BaMn3Cr4O12 (Im-3)

The starting structure is that of SrMn7O12 (Im-3), with the Mn on one of its sites replaced by Cr, and Sr replaced by Ba.

VASP relaxed the atoms and the lattice in PBE+U, with PBE PAW potentials (O, Cr_pv, Mn_pv, Ba_sv_GW), a 520 eV cutoff, Gaussian smearing of 0.05 eV, U = 3.7 eV on Cr d, U = 3.9 eV on Mn d and 4×4×4 k-points along the computed cell's own vectors. r2SCAN was run once at that geometry, with no U, from the same starting spins. Its potential for Cr has the 3p shell in the core. The spins are collinear and spin–orbit coupling is left out, so no moment has an orbital part. An atom's moment is the part within a sphere round it, so the atoms' moments needn't add up to the cell's. In a test, such moments on V to Ni lay typically 0.2 to 0.4 μB from measured ordered moments. In a test, a search of spin orders like the one below ended with antiparallel spins for three in four known antiferromagnets, and with parallel ones for seven in eight ferromagnets.

Computing times, on virtual CPUs of a shared server
Method | k-points | Work | Runs | Total CPU time
PBE+U (VASP) | 4×4×4 | 1 cell of 20 atoms, relaxed | 5 | 2.4 h
r2SCAN (VASP) | 4×4×4 | 1 cell of 20 atoms, fixed geometry | 1 | 22 min
A total includes any relaxation, mostly from another method's geometry, and further runs for band edges, spin states, other properties or references, whose cells and meshes can differ.

In a metal, r2SCAN tends to overstate moments. The PBE+U formation energy is against the pure elements, each relaxed by the same method but with no U on Cr or Mn. It includes the fitted corrections of Wang et al. (2021) that the Materials Project uses: −0.687 eV for each O, −1.999 eV for each Cr and −1.668 eV for each Mn. In a test on known compounds, such values lay typically 0.05 eV per atom from measured enthalpies, and over 0.18 in one case of ten. It doesn't show whether the crystal is stable against other compounds.

The crystal is cubic, Im-3 (No. 204), with a = 7.552 Å. These and the sites are of the conventional cell, and the computed one has 20 atoms.

Element | Site | Position | Spin moment in PBE+U (μB) | Spin moment in r2SCAN (μB)
O | 24g | 0, 0.3158, 0.1813 | −0.08 | −0.02
Cr | 8c | 1/4, 1/4, 1/4 | 2.85 | 2.74
Mn | 6b | 0, 0, 1/2 | 3.96 | 3.83
Ba | 2a | 0, 0, 0 | 0.00 | 0.01

Net spin moment of the 20-atom cell: PBE+U gives 23.00 μB, r2SCAN gives 23.00 μB
Formation energy: PBE+U gives −2.272 eV/atom
Volume: PBE+U gives 10.77 Å³ per atom

In PBE+U the state given has parallel spins, and no gap or one of under 0.1 eV. Its spins started with sizes of 4 μB on Cr and 5 μB on Mn. The crystal was first relaxed from a start with parallel spins, and two other patterns of signs were then tried at that geometry. The first state is the one given. The nearest other had antiparallel spins that don't cancel, with a net moment of 3.74 μB for this cell, and lay 26 meV per atom of Cr or Mn above it. An order that wasn't tried may lie lower. The relaxation kept the symmetry of the atoms and their starting spins. Any distortions of under 0.02 Å were then averaged out.